Relaxed structures: HfZrO4

One point defect at a time was put into HfZrO4: O vacancy; Zr vacancy; Zr-on-Hf antisite. The perfect cell has 24 atoms. Its lattice was held, and the atoms relaxed.

A neutral O vacancy in HfZrO4 (I41/a), 24-atom cell, relaxed in PBE (VASP):
23
Lattice="2.5497 2.5497 -5.2547 2.5497 2.5497 5.2547 5.0994 -5.0994 0" pbc="T T T"
O 3.74 1.261 -4.252
O 6.381 -1.338 -4.245
Hf 2.599 0.01 -2.657
Zr 5.136 -2.534 -2.618
O 6.479 -1.328 -1.599
O 3.719 1.357 -1.608
O 3.855 -1.236 -1.03
O 6.364 1.299 -1.038
O 3.88 3.861 -1.009
Hf 5.192 -4.994 -0.077
Zr 2.577 -2.524 0.041
Zr 7.644 -2.547 -0.015
Hf 5.129 0.025 -0.002
O 6.271 -1.302 1.022
O 3.813 1.183 1.016
O 6.364 -3.831 1.533
O 6.376 1.27 1.572
O 3.731 -1.375 1.653
O 3.701 3.685 1.749
Hf 5.146 -2.543 2.618
Zr 2.562 0.052 2.651
O 6.429 -1.297 3.659
O 3.832 1.382 3.655

A neutral Zr vacancy in HfZrO4 (I41/a), 24-atom cell, relaxed in PBE (VASP):
23
Lattice="2.5497 2.5497 -5.2547 2.5497 2.5497 5.2547 5.0994 -5.0994 0" pbc="T T T"
Hf 7.566 -2.264 -4.949
O 6.345 -0.844 -4.234
O 3.714 1.309 -4.103
Hf 2.362 0.304 -2.578
Zr 4.824 2.332 -2.607
O 6.181 -1.249 -1.67
O 3.788 1.062 -1.408
O 6.181 -4.008 -1.185
O 3.679 -1.507 -1.184
O 6.265 1.226 -1.188
O 5.013 3.73 -1.057
Hf 5.089 -0.307 -0.231
Zr 7.417 2.552 -0.075
O 5.096 1.336 1.235
O 6.16 -1.162 1.335
O 3.675 -0.942 1.371
O 8.909 -0.991 1.521
O 6.546 1.393 1.55
O 6.106 -3.907 1.872
Hf 4.836 -2.356 2.518
Zr 7.426 -0.298 2.799
O 3.757 1.161 3.453
O 6.204 -1.616 3.92

A neutral Zr-on-Hf antisite in HfZrO4 (I41/a), 24-atom cell, relaxed in PBE (VASP):
24
Lattice="2.5497 2.5497 -5.2547 2.5497 2.5497 5.2547 5.0994 -5.0994 0" pbc="T T T"
O 6.377 -1.289 -4.237
O 3.809 1.276 -4.231
Hf 2.55 0 -2.627
Zr 5.099 2.55 -2.621
O 6.373 -1.273 -1.598
O 3.817 1.267 -1.605
O 3.825 -1.259 -1.022
O 1.275 1.259 -1.022
O 6.36 1.272 -1.019
O 3.839 3.827 -1.019
Zr 2.548 -2.547 0
Hf 0.003 -0.001 0
Hf 5.096 0.001 0
Zr 2.552 2.547 0
O 6.371 -1.261 1.018
O 3.84 1.274 1.024
O 3.826 -1.274 1.596
O 1.273 1.274 1.596
O 6.366 1.282 1.607
O 3.833 3.817 1.607
Zr 5.099 -2.55 2.627
Zr 7.649 0 2.621
O 3.832 1.283 3.65
O 6.375 -1.276 3.657
